Relaxed structures: Mg2Zn5O7

Biaxial strain was applied to Mg2Zn5O7 in the (001) plane. Positive strain is tensile. Indices refer to the conventional cell of the ordered crystal (Cm). On the cubic axes of the simpler crystal in which Mg and Zn aren't told apart, (001) is of the type {331}. The atoms and the rest of the lattice relaxed, so that the only stress is the imposed one.

Mg2Zn5O7 (Cm), -2.4% biaxial strain in the (001) plane, relaxed in PBEsol (VASP):
{"group": "Cm", "cell": {"a": 13.626, "b": 3.161, "c": 8.0, "beta": 110.21}, "sites": [["Mg", "2a", 0.2866, 0, 0.8558], ["Mg", "2a", 0.4299, 0, 0.285], ["O", "2a", 0.0697, 0.5, 0.4661], ["O", "2a", 0.1412, 0, 0.1805], ["O", "2a", 0.214, 0.5, 0.8942], ["O", "2a", 0.2849, 0, 0.6101], ["O", "2a", 0.3567, 0.5, 0.3212], ["O", "2a", 0.4261, 0, 0.038], ["O", "2a", 0.4981, 0.5, 0.7514], ["Zn", "2a", 0.0007, 0, 0.9984], ["Zn", "2a", 0.0734, 0.5, 0.7139], ["Zn", "2a", 0.1453, 0, 0.4288], ["Zn", "2a", 0.2156, 0.5, 0.1406], ["Zn", "2a", 0.3579, 0.5, 0.5661]]}

Mg2Zn5O7 (Cm), -1.2% biaxial strain in the (001) plane, relaxed in PBEsol (VASP):
{"group": "Cm", "cell": {"a": 13.793, "b": 3.199, "c": 7.945, "beta": 110.95}, "sites": [["Mg", "2a", 0.2858, 0, 0.8562], ["Mg", "2a", 0.4293, 0, 0.2859], ["O", "2a", 0.0706, 0.5, 0.4654], ["O", "2a", 0.1419, 0, 0.1794], ["O", "2a", 0.2147, 0.5, 0.8935], ["O", "2a", 0.2856, 0, 0.6091], ["O", "2a", 0.3574, 0.5, 0.3206], ["O", "2a", 0.4268, 0, 0.0372], ["O", "2a", 0.4989, 0.5, 0.7505], ["Zn", "2a", 0.0727, 0.5, 0.7151], ["Zn", "2a", 0.1444, 0, 0.4292], ["Zn", "2a", 0.2148, 0.5, 0.1416], ["Zn", "2a", 0.3571, 0.5, 0.5672], ["Zn", "2a", 0.4998, 0.5, 0.9991]]}

Mg2Zn5O7 (Cm), +1.2% biaxial strain in the (001) plane, relaxed in PBEsol (VASP):
{"group": "Cm", "cell": {"a": 14.128, "b": 3.277, "c": 7.84, "beta": 112.22}, "sites": [["Mg", "2a", 0.2847, 0, 0.857], ["Mg", "2a", 0.4285, 0, 0.2881], ["O", "2a", 0.0002, 0, 0.7487], ["O", "2a", 0.0721, 0.5, 0.464], ["O", "2a", 0.143, 0, 0.1772], ["O", "2a", 0.2158, 0.5, 0.8921], ["O", "2a", 0.2866, 0, 0.6069], ["O", "2a", 0.3584, 0.5, 0.3192], ["O", "2a", 0.428, 0, 0.0357], ["Zn", "2a", 0.0718, 0.5, 0.7175], ["Zn", "2a", 0.1429, 0, 0.4302], ["Zn", "2a", 0.2137, 0.5, 0.1436], ["Zn", "2a", 0.3558, 0.5, 0.5691], ["Zn", "2a", 0.4984, 0.5, 0.0006]]}

Mg2Zn5O7 (Cm), +2.4% biaxial strain in the (001) plane, relaxed in PBEsol (VASP):
{"group": "Cm", "cell": {"a": 14.296, "b": 3.316, "c": 7.791, "beta": 112.75}, "sites": [["Mg", "2a", 0.2843, 0, 0.8575], ["Mg", "2a", 0.4283, 0, 0.2893], ["O", "2a", 0.0006, 0, 0.7478], ["O", "2a", 0.0727, 0.5, 0.4634], ["O", "2a", 0.1434, 0, 0.1762], ["O", "2a", 0.2162, 0.5, 0.8914], ["O", "2a", 0.287, 0, 0.6058], ["O", "2a", 0.3587, 0.5, 0.3184], ["O", "2a", 0.4284, 0, 0.035], ["Zn", "2a", 0.0715, 0.5, 0.7187], ["Zn", "2a", 0.1425, 0, 0.4306], ["Zn", "2a", 0.2132, 0.5, 0.1446], ["Zn", "2a", 0.3553, 0.5, 0.57], ["Zn", "2a", 0.498, 0.5, 0.0014]]}

Mg2Zn5O7 (Cm), +2.4% biaxial strain in the (001) plane, other dimensions held, relaxed in PBEsol (VASP):
{"group": "Cm", "cell": {"a": 14.296, "b": 3.316, "c": 7.917, "beta": 112.09}, "sites": [["Mg", "2a", 0.2847, 0, 0.8572], ["Mg", "2a", 0.4286, 0, 0.2882], ["O", "2a", 0.0001, 0, 0.7484], ["O", "2a", 0.0722, 0.5, 0.4641], ["O", "2a", 0.1429, 0, 0.1772], ["O", "2a", 0.2155, 0.5, 0.8922], ["O", "2a", 0.2865, 0, 0.6066], ["O", "2a", 0.3581, 0.5, 0.3192], ["O", "2a", 0.428, 0, 0.0354], ["Zn", "2a", 0.0719, 0.5, 0.7175], ["Zn", "2a", 0.1432, 0, 0.4303], ["Zn", "2a", 0.2136, 0.5, 0.1439], ["Zn", "2a", 0.3559, 0.5, 0.5692], ["Zn", "2a", 0.4987, 0.5, 0.0006]]}
